Tetragonal Sc2AuAg from first principles

Sc2AuAg was built from Sc2IrAg (Pmmm) by replacing Ir by Au.

We optimised the atoms and lattice with plane-wave r2SCAN in our DFT code, keeping the symmetry. For comparison we relaxed it with PBEsol (our DFT code).

Computing times, on virtual CPUs of a shared AMD EPYC server
Method | k-points | One run
r2SCAN (our DFT code) | 11×11×5 | 37 s on 1 CPU
r2SCAN (VASP) | 11×11×5 | not given
PBEsol (our DFT code) | 11×11×5 | 25 s on 1 CPU
MS2 (VASP) | 11×11×5 | not given
OFR2 (VASP) | 11×11×5 | not given
HSE06 (our DFT code) | 9×9×4 | 62 s on 2 CPUs
HSEsol+SOC (our DFT code) | 9×9×4 | 1.9 min on 8 CPUs
One run is the wall time to compute the 4-atom cell from scratch, at fixed geometry with those k-points, plus any analysis of its bands, orbitals and charges, which differs between methods.

The plasma energy is the unscreened one, from the bands' slopes on the Fermi surface, which was sampled on a fine grid of its own, and not on the k-mesh. It is not the plasmon's energy, which is shifted by transitions between bands. Among metals that have been measured, Drude fits to optical data mostly come within 10% of such values for simple and noble metals. They are up to about 40% lower for transition metals and their compounds, and lower still for strongly correlated ones. The mean over directions is a root mean square. Spin-orbit coupling can matter with Au: in tests on metals with 5d elements, it lowered the plasma energy by 5% typically and 17% at most. The product ρλ of resistivity and mean free path follows from the Fermi surface alone, which was sampled on a fine grid of its own, and not on the k-mesh. It assumes one mean free path λ for all electrons, and gives neither ρ nor λ by itself. The smaller it is, the less resistivity a thin film's or wire's surfaces add. As a guide to real films it is rough: among metals that have been measured, fits to resistivity against thickness match it for some, and are larger for most, at times tenfold. The mean over directions is a harmonic one. Spin-orbit coupling can matter with Au: in tests on W and Pt, it raised ρλ by 10 to 25%.

Formation energy (eV/atom): r2SCAN gives −0.590, PBEsol gives −0.574
Volume per atom (Å³): r2SCAN gives 19.62, PBEsol gives 19.11
Drude plasma energy (mean over directions), in eV: r2SCAN gives 5.37, PBEsol gives 5.12
Resistivity times mean free path, ρλ (mean over directions), in 10⁻¹⁶ Ω m²: r2SCAN gives 10.1, PBEsol gives 9.8

It has no band gap in r2SCAN. It has none in HSE06 or HSEsol+SOC either.

At 0 K, PBEsol finds an imaginary vibration in a supercell of 128 atoms, which may only come from too few k-points.

The crystal is tetragonal, P4/mmm (No. 123), with a = 3.383 Å, c = 6.860 Å. Its sites are Sc 2g (0, 0, 0.245); Ag 1d (1/2, 1/2, 1/2); Au 1c (1/2, 1/2, 0).